V2S3Te (P3m1)

V2S3Te was built from Mo2S3Te (P3m1; itself made from MoS2 by substitution) by replacing Mo by V.

Structure relaxed by PBE+D3(BJ) in the program VASP.

Computing times, on virtual CPUs of a shared server
Method | k-points | One run
PBE+D3(BJ) (VASP) | 15×15×3 | 3 min on 6 CPUs
One run is the wall time to compute the 6-atom cell from scratch, at fixed geometry with those k-points, plus any analysis of its bands, orbitals and charges, which differs between methods.

The density of states is a broadened average over interpolated bands, and can be 20% or more from the value at the Fermi level itself. The formation energy's elemental references include the S8 molecule. The spins were started parallel, and another order may lie lower.

The crystal is trigonal (P3m1). Its primitive cell in extended XYZ format, in Å:
6
Lattice="3.2284 0 0 -1.6142 2.7959 0 0 0 12.0472" pbc="T T T"
S 1.614 0.932 7.491
S 0 1.864 4.659
S 1.614 0.932 10.396
V 1.614 0.932 3.302
V 0 1.864 8.943
Te 0 1.864 1.35

Property | PBE+D3(BJ)
Formation energy (eV/atom) | −0.796
Spin moment per atom (μB) | 0.26
Volume per atom (Å³) | 18.12
Density of states at E_F (states/eV per atom) | 0.60

It has no band gap in PBE+D3(BJ), and the states at the Fermi level are mainly V d. Local-orbital PBE in the program CP2K has no result, as it didn't converge within the allowed steps.